Relaxed structures: VFeCoSi

In VFeCoSi, a fraction x of the V atoms was replaced by Mn. Every composition used one cell of 16 atoms with 4 of these sites, and the atoms and the lattice relaxed.

MnVFe2Co2Si2 (P-4m2), spin-polarized, relaxed in PBE (VASP):
{"group": "P-4m2", "cell": {"a": 3.972, "c": 5.647}, "sites": [["Co", "2g", 0, 0.5, 0.2515], ["Fe", "2g", 0, 0.5, 0.7569], ["Mn", "1d", 0, 0, 0.5], ["Si", "1a", 0, 0, 0], ["Si", "1c", 0.5, 0.5, 0.5], ["V", "1b", 0.5, 0.5, 0]]}

MnFeCoSi (F-43m), spin-polarized, relaxed in PBE (VASP):
{"group": "F-43m", "cell": {"a": 5.599}, "sites": [["Co", "4d", 0.25, 0.25, 0.75], ["Fe", "4c", 0.25, 0.25, 0.25], ["Mn", "4b", 0, 0, 0.5], ["Si", "4a", 0, 0, 0]]}
